Orthorhombic Nb2Mo5W from first principles

This crystal was built from TaMo3 (Immm) by replacing Ta by Nb, then replacing 16.7% of the Mo by W in an ordered pattern.

r2SCAN: meta-GGA DFT (our DFT code), gave the structure
HSE06: hybrid DFT (our DFT code), relaxed for itself
PBEsol: plane-wave DFT (our DFT code), relaxed for itself

Computing times, on virtual CPUs of a shared AMD EPYC server
Method | k-points | One run
r2SCAN (our DFT code) | 12×12×12 | 2 min on 2 CPUs
PBEsol (our DFT code) | 12×12×12 | 1.9 min on 1 CPU
OFR2 (VASP) | 12×12×12 | not given
HSE06 (our DFT code) | 10×10×10 | 53 s on 16 CPUs
One run is the wall time to compute the 8-atom cell from scratch, at fixed geometry with those k-points, plus any analysis of its bands, orbitals and charges, which differs between methods.

HSE06 tends to make a metal's bands too wide and its moments too large, so a GGA is often nearer to measurement. The density of states is a broadened average over interpolated bands, and can be 20% or more from the value at the Fermi level itself.

Property | Method and value
Formation energy (eV/atom) | r2SCAN gives −0.079, HSE06 gives −0.086, PBEsol gives −0.078
Volume per atom (Å³) | r2SCAN gives 16.18, HSE06 gives 15.97, PBEsol gives 15.85
Bulk modulus (GPa) | PBEsol gives 261
Density of states within 0.4 eV of E_F (states/eV per atom) | r2SCAN gives 0.48, HSE06 gives 0.39, PBEsol gives 0.51
Shear modulus (GPa) | PBEsol gives 115

It has no band gap in r2SCAN. It has none in HSE06 either.

At 0 K, PBEsol finds no imaginary vibration at the zone centre. Its r2SCAN energy of mixing from NbMo3 and NbW3 in the Immm structure is +6 meV/atom.

The crystal is orthorhombic (Immm). Its primitive cell in JSON:
{"lattice_angstrom": [[-3.1855, 0.0, 0.0], [0.0, 4.4994, 0.0], [1.5928, -2.2497, -9.033]], "species": ["W", "Mo", "Mo", "Mo", "Mo", "Mo", "Nb", "Nb"], "fractional": [[0.5, 0.0, 0.0], [0.0, 0.5, 0.0], [0.6255, 0.6255, 0.2509], [0.3745, 0.3745, 0.7491], [0.2482, 0.7482, 0.4963], [0.7518, 0.2518, 0.5037], [0.8748, 0.8748, 0.7496], [0.1252, 0.1252, 0.2504]]}